Relaxed structures: TiMo3N4

One point defect at a time was put into TiMo3N4: N vacancy (next to 6 Mo); Ti vacancy; Mo-on-Ti antisite. The perfect cell has 32 atoms. Its lattice was held, and the atoms relaxed.

A neutral N vacancy (next to 6 Mo) in TiMo3N4 (P63/mmc), 32-atom cell, relaxed in PBEsol (VASP):
{"group": "P-6m2", "cell": {"a": 5.664, "c": 11.18}, "sites": [["Mo", "6n", 0.0006, 0.5003, 0.3754], ["Mo", "6n", 0.007, 0.5035, 0.1262], ["N", "1f", "2/3", "1/3", 0.5], ["N", "2h", "1/3", "2/3", 0.2479], ["N", "3j", 0.1643, 0.3287, 0], ["N", "3k", 0.1648, 0.3296, 0.5], ["N", "6n", 0.3318, 0.1659, 0.2486], ["Ti", "2g", 0, 0, 0.1237], ["Ti", "2g", 0, 0, 0.3744]]}

A neutral Ti vacancy in TiMo3N4 (P63/mmc), 32-atom cell, relaxed in PBEsol (VASP):
{"group": "P-3m1", "cell": {"a": 5.664, "c": 11.18}, "sites": [["Mo", "3e", 0, 0.5, 0], ["Mo", "3f", 0, 0.5, 0.5], ["Mo", "6i", 0.0036, 0.5018, 0.2491], ["N", "2d", "1/3", "2/3", 0.1237], ["N", "2d", "1/3", "2/3", 0.6256], ["N", "6i", 0.1641, 0.3281, 0.3745], ["N", "6i", 0.1697, 0.3394, 0.875], ["Ti", "1b", 0, 0, 0.5], ["Ti", "2c", 0, 0, 0.2421]]}

A neutral Mo-on-Ti antisite in TiMo3N4 (P63/mmc), 32-atom cell, relaxed in PBEsol (VASP):
{"group": "P-3m1", "cell": {"a": 5.664, "c": 11.18}, "sites": [["Mo", "1a", 0, 0, 0], ["Mo", "3e", 0, 0.5, 0], ["Mo", "3f", 0, 0.5, 0.5], ["Mo", "6i", 0.0008, 0.5004, 0.7497], ["N", "2d", "1/3", "2/3", 0.1254], ["N", "2d", "1/3", "2/3", 0.6246], ["N", "6i", 0.1648, 0.3296, 0.3753], ["N", "6i", 0.1654, 0.3309, 0.8736], ["Ti", "1b", 0, 0, 0.5], ["Ti", "2c", 0, 0, 0.2521]]}
